Relaxed structures: Hf3ZrP4

One point defect at a time was put into Hf3ZrP4: P vacancy (site 2 of 4); Zr vacancy; Hf-on-Zr antisite. The perfect cell has 32 atoms. Its lattice was held, and the atoms relaxed.

Hf3ZrP4 (P3m1), relaxed in PBEsol (VASP):
{"group": "P3m1", "cell": {"a": 3.634, "c": 12.353}, "sites": [["Hf", "1a", 0, 0, 0], ["Hf", "1a", 0, 0, 0.7337], ["Hf", "1b", "1/3", "2/3", 0.5022], ["P", "1a", 0, 0, 0.37], ["P", "1b", "1/3", "2/3", 0.8666], ["P", "1c", "2/3", "1/3", 0.1146], ["P", "1c", "2/3", "1/3", 0.618], ["Zr", "1b", "1/3", "2/3", 0.2329]]}

A neutral P vacancy (site 2 of 4) in Hf3ZrP4 (P3m1), 32-atom cell, relaxed in r2SCAN (VASP):
{"group": "P3m1", "cell": {"a": 7.342, "c": 12.398}, "sites": [["Hf", "1a", 0, 0, 0.4969], ["Hf", "1b", "1/3", "2/3", 0.0006], ["Hf", "1b", "1/3", "2/3", 0.2658], ["Hf", "3d", 0.0008, 0.5004, 0.4984], ["Hf", "3d", 0.3465, 0.1732, 0.9991], ["Hf", "3d", 0.347, 0.1735, 0.2675], ["P", "1b", "1/3", "2/3", 0.6293], ["P", "1c", "2/3", "1/3", 0.3841], ["P", "1c", "2/3", "1/3", 0.8836], ["P", "3d", 0.1658, 0.3315, 0.8885], ["P", "3d", 0.1658, 0.3316, 0.3795], ["P", "3d", 0.3317, 0.1659, 0.6294], ["P", "3d", 0.5006, 0.0011, 0.1336], ["Zr", "1a", 0, 0, 0.7679], ["Zr", "3d", 0.0013, 0.5006, 0.7662]]}

A neutral P vacancy (site 2 of 4) in Hf3ZrP4 (P3m1), 32-atom cell, relaxed in PBEsol (VASP):
{"group": "P3m1", "cell": {"a": 7.268, "c": 12.353}, "sites": [["Hf", "1a", 0, 0, 0.497], ["Hf", "1b", "1/3", "2/3", 0.0003], ["Hf", "1b", "1/3", "2/3", 0.2659], ["Hf", "3d", 0.0011, 0.5006, 0.4984], ["Hf", "3d", 0.3446, 0.1723, 0.9991], ["Hf", "3d", 0.345, 0.1725, 0.2672], ["P", "1b", "1/3", "2/3", 0.63], ["P", "1c", "2/3", "1/3", 0.3838], ["P", "1c", "2/3", "1/3", 0.8835], ["P", "3d", 0.1659, 0.3317, 0.8876], ["P", "3d", 0.1659, 0.3317, 0.3799], ["P", "3d", 0.3319, 0.166, 0.63], ["P", "3d", 0.5005, 0.0011, 0.1334], ["Zr", "1a", 0, 0, 0.768], ["Zr", "3d", 0.0013, 0.5007, 0.7664]]}

A neutral Zr vacancy in Hf3ZrP4 (P3m1), 32-atom cell, relaxed in r2SCAN (VASP):
{"group": "P3m1", "cell": {"a": 7.342, "c": 12.398}, "sites": [["Hf", "1a", 0, 0, 0.5067], ["Hf", "1b", "1/3", "2/3", 0.0012], ["Hf", "1b", "1/3", "2/3", 0.2648], ["Hf", "3d", 0.3313, 0.1656, 0.0005], ["Hf", "3d", 0.3322, 0.1661, 0.2654], ["Hf", "3d", 0.5032, 0.0064, 0.5], ["P", "1a", 0, 0, 0.1338], ["P", "1b", "1/3", "2/3", 0.6301], ["P", "1c", "2/3", "1/3", 0.3795], ["P", "1c", "2/3", "1/3", 0.8865], ["P", "3d", 0.0012, 0.5006, 0.133], ["P", "3d", 0.1621, 0.3241, 0.8813], ["P", "3d", 0.1662, 0.3324, 0.3837], ["P", "3d", 0.3355, 0.1677, 0.6292], ["Zr", "3d", 0.5002, 0.0003, 0.7663]]}

A neutral Zr vacancy in Hf3ZrP4 (P3m1), 32-atom cell, relaxed in PBEsol (VASP):
{"group": "P3m1", "cell": {"a": 7.268, "c": 12.353}, "sites": [["Hf", "1a", 0, 0, 0.5049], ["Hf", "1b", "1/3", "2/3", 0.2652], ["Hf", "1b", "1/3", "2/3", 0.9986], ["Hf", "3d", 0.3317, 0.1658, 0.0006], ["Hf", "3d", 0.3323, 0.1661, 0.2657], ["Hf", "3d", 0.503, 0.006, 0.5006], ["P", "1a", 0, 0, 0.1338], ["P", "1b", "1/3", "2/3", 0.6309], ["P", "1c", "2/3", "1/3", 0.3805], ["P", "1c", "2/3", "1/3", 0.8859], ["P", "3d", 0.0023, 0.5011, 0.1326], ["P", "3d", 0.1595, 0.3189, 0.8789], ["P", "3d", 0.1666, 0.3332, 0.3841], ["P", "3d", 0.3325, 0.1663, 0.6312], ["Zr", "3d", 0.5, 0.0001, 0.7666]]}

A neutral Hf-on-Zr antisite in Hf3ZrP4 (P3m1), 32-atom cell, relaxed in r2SCAN (VASP):
{"group": "P3m1", "cell": {"a": 7.342, "c": 12.398}, "sites": [["Hf", "1a", 0, 0, 0.4979], ["Hf", "1a", 0, 0, 0.7662], ["Hf", "1b", "1/3", "2/3", 0.2662], ["Hf", "1b", "1/3", "2/3", 0.9991], ["Hf", "3d", 0.0003, 0.5002, 0.4981], ["Hf", "3d", 0.3335, 0.1667, 0.2663], ["Hf", "3d", 0.3335, 0.1667, 0.0002], ["P", "1a", 0, 0, 0.1336], ["P", "1b", "1/3", "2/3", 0.6296], ["P", "1c", "2/3", "1/3", 0.3824], ["P", "1c", "2/3", "1/3", 0.886], ["P", "3d", 0.0004, 0.5002, 0.1333], ["P", "3d", 0.1654, 0.3309, 0.8849], ["P", "3d", 0.1667, 0.3334, 0.382], ["P", "3d", 0.3314, 0.1657, 0.6305], ["Zr", "3d", 0.5, 0.0001, 0.7671]]}

A neutral Hf-on-Zr antisite in Hf3ZrP4 (P3m1), 32-atom cell, relaxed in PBEsol (VASP):
{"group": "P3m1", "cell": {"a": 7.268, "c": 12.353}, "sites": [["Hf", "1a", 0, 0, 0.4979], ["Hf", "1a", 0, 0, 0.7663], ["Hf", "1b", "1/3", "2/3", 0.2663], ["Hf", "1b", "1/3", "2/3", 0.999], ["Hf", "3d", 0.0002, 0.5001, 0.4981], ["Hf", "3d", 0.3335, 0.1667, 0.9999], ["Hf", "3d", 0.3335, 0.1667, 0.2664], ["P", "1a", 0, 0, 0.1334], ["P", "1b", "1/3", "2/3", 0.6302], ["P", "1c", "2/3", "1/3", 0.3824], ["P", "1c", "2/3", "1/3", 0.8854], ["P", "3d", 0.0004, 0.5002, 0.1332], ["P", "3d", 0.1656, 0.3313, 0.8845], ["P", "3d", 0.1667, 0.3334, 0.3822], ["P", "3d", 0.3317, 0.1659, 0.6309], ["Zr", "3d", 0.5, 0, 0.7672]]}
